Relaxed structures: Co2NiGa3

Films of Co2NiGa3 with (10-10) faces were cut to different thicknesses. Each has the bulk's composition, and bare surfaces. Indices refer to the conventional cell of the ordered crystal (P-3m1). On the cubic axes of the simpler crystal in which Co and Ni aren't told apart, (10-10) is of the type {211}. The in-plane lattice was held at the bulk's, and all atoms relaxed.

Co2NiGa3 (P-3m1), spin-polarized, relaxed in r2SCAN (doubtful):
{"group": "P-3m1", "cell": {"a": 4.057, "c": 9.96}, "sites": [["Co", "1a", 0, 0, 0], ["Co", "1b", 0, 0, 0.5], ["Co", "2d", "1/3", "2/3", 0.169], ["Ga", "2c", 0, 0, 0.247], ["Ga", "2d", "1/3", "2/3", 0.4161], ["Ga", "2d", "1/3", "2/3", 0.919], ["Ni", "2d", "1/3", "2/3", 0.6654]]}

The (10-10) surface of Co2NiGa3 (P-3m1), 3.5 Å film, spin-polarized, relaxed in PBEsol:
12
Lattice="4.0373 0 0 0 9.8818 0 0 0 15.331" pbc="T T F"
Ga 0 8.899 6.013
Ga 0 4.362 6.378
Ni 0 6.643 6.885
Co 0 1.172 7.005
Ga 2.019 2.484 7.507
Co 2.019 0 7.665
Co 2.019 4.941 7.665
Ga 2.019 7.398 7.823
Co 0 8.71 8.326
Ni 0 3.239 8.446
Ga 0 5.52 8.953
Ga 0 0.983 9.318

The (10-10) surface of Co2NiGa3 (P-3m1), 3.5 Å film, spin-polarized, relaxed in r2SCAN (doubtful):
12
Lattice="4.0567 0 0 0 9.9604 0 0 0 15.331" pbc="T T F"
Ga 0 8.859 6.048
Ga 0 4.491 6.258
Co 0 1.147 6.893
Ni 0 6.681 7.049
Ga 2.028 2.495 7.444
Co 2.028 0 7.665
Co 2.028 4.98 7.665
Ga 2.028 7.465 7.887
Ni 0 3.279 8.282
Co 0 8.814 8.438
Ga 0 5.47 9.073
Ga 0 1.101 9.283

The (10-10) surface of Co2NiGa3 (P-3m1), 7.0 Å film, spin-polarized, relaxed in PBEsol:
24
Lattice="4.0373 0 0 0 9.8818 0 0 0 18.8274" pbc="T T F"
Ga 0 4.091 6.485
Ga 0 9.086 6.531
Co 0 1.566 6.753
Ni 0 6.473 6.77
Ga 2.019 2.506 7.437
Ga 2.019 7.465 7.438
Co 2.019 0.054 7.648
Co 2.019 4.993 7.636
Co 0 8.173 8.834
Ga 0 0.793 8.948
Ni 0 3.244 8.853
Ga 0 5.733 8.955
Ga 2.019 4.149 9.873
Ga 2.019 9.089 9.88
Co 2.019 1.708 9.994
Ni 2.019 6.638 9.975
Co 0 4.889 11.191
Co 0 9.828 11.18
Ga 0 2.417 11.39
Ga 0 7.375 11.391
Ni 2.019 3.409 12.057
Co 2.019 8.315 12.075
Ga 2.019 0.796 12.296
Ga 2.019 5.791 12.343

The (10-10) surface of Co2NiGa3 (P-3m1), 7.0 Å film, spin-polarized, relaxed in r2SCAN (doubtful):
24
Lattice="4.0567 0 0 0 9.9604 0 0 0 18.8274" pbc="T T F"
Ga 0 4.171 6.473
Ga 0 9.161 6.499
Co 0 1.597 6.695
Ni 0 6.588 6.716
Ga 2.028 7.604 7.417
Ga 2.028 2.624 7.5
Co 2.028 0.208 7.594
Co 2.028 5.127 7.609
Co 0 8.254 8.81
Ni 0 3.275 8.869
Ga 0 5.781 8.939
Ga 0 0.79 8.973
Ga 2.028 4.179 9.888
Ga 2.028 9.17 9.855
Co 2.028 1.707 10.018
Ni 2.028 6.685 9.959
Co 0 4.834 11.219
Co 0 9.752 11.233
Ga 0 7.336 11.327
Ga 0 2.357 11.41
Ni 2.028 3.372 12.111
Co 2.028 8.363 12.132
Ga 2.028 0.799 12.329
Ga 2.028 5.789 12.354

The (10-10) surface of Co2NiGa3 (P-3m1), 10.5 Å film, spin-polarized, relaxed in PBEsol:
36
Lattice="4.0373 0 0 0 9.8818 0 0 0 22.3239" pbc="T T F"
Ga 0 4.117 6.478
Ga 0 9.12 6.515
Co 0 1.612 6.734
Ni 0 6.517 6.741
Ga 2.019 2.519 7.44
Ga 2.019 7.478 7.46
Co 2.019 0.052 7.676
Co 2.019 5 7.69
Co 0 8.219 8.839
Ga 0 0.81 8.89
Ni 0 3.283 8.857
Ga 0 5.749 8.896
Co 2.019 1.663 10.032
Ga 2.019 4.115 9.972
Ni 2.019 6.623 9.995
Ga 2.019 9.076 9.954
Co 0 0 11.162
Ga 0 2.455 11.171
Co 0 4.941 11.162
Ga 0 7.427 11.153
Ni 2.019 3.259 12.329
Co 2.019 8.219 12.292
Ga 2.019 0.805 12.37
Ga 2.019 5.766 12.352
Ga 0 4.132 13.427
Ga 0 9.072 13.433
Co 0 1.663 13.485
Ni 0 6.599 13.467
Co 2.019 4.882 14.634
Co 2.019 9.83 14.648
Ga 2.019 2.404 14.863
Ga 2.019 7.363 14.884
Ni 0 3.365 15.583
Co 0 8.27 15.59
Ga 0 0.762 15.809
Ga 0 5.764 15.846

The (10-10) surface of Co2NiGa3 (P-3m1), 10.5 Å film, spin-polarized, relaxed in r2SCAN (doubtful):
36
Lattice="4.0567 0 0 0 9.9604 0 0 0 22.3239" pbc="T T F"
Ga 0 4.15 6.434
Ga 0 9.144 6.484
Co 0 1.595 6.632
Ni 0 6.582 6.676
Ga 2.028 7.565 7.442
Ga 2.028 2.568 7.508
Co 2.028 0.138 7.632
Co 2.028 5.056 7.623
Ni 0 3.313 8.846
Co 0 8.267 8.814
Ga 0 0.802 8.879
Ga 0 5.798 8.866
Ga 2.028 9.154 9.948
Co 2.028 1.69 10.017
Ga 2.028 4.152 9.956
Ni 2.028 6.644 10
Co 0 0 11.162
Ga 0 2.461 11.172
Co 0 4.98 11.162
Ga 0 7.499 11.152
Ni 2.028 3.316 12.324
Co 2.028 8.271 12.307
Ga 2.028 0.806 12.376
Ga 2.028 5.808 12.368
Ga 0 9.159 13.445
Co 0 1.694 13.51
Ga 0 4.162 13.458
Ni 0 6.647 13.478
Co 2.028 4.904 14.701
Co 2.028 9.822 14.692
Ga 2.028 7.392 14.816
Ga 2.028 2.396 14.882
Ni 0 3.379 15.648
Co 0 8.366 15.692
Ga 0 0.817 15.84
Ga 0 5.81 15.89
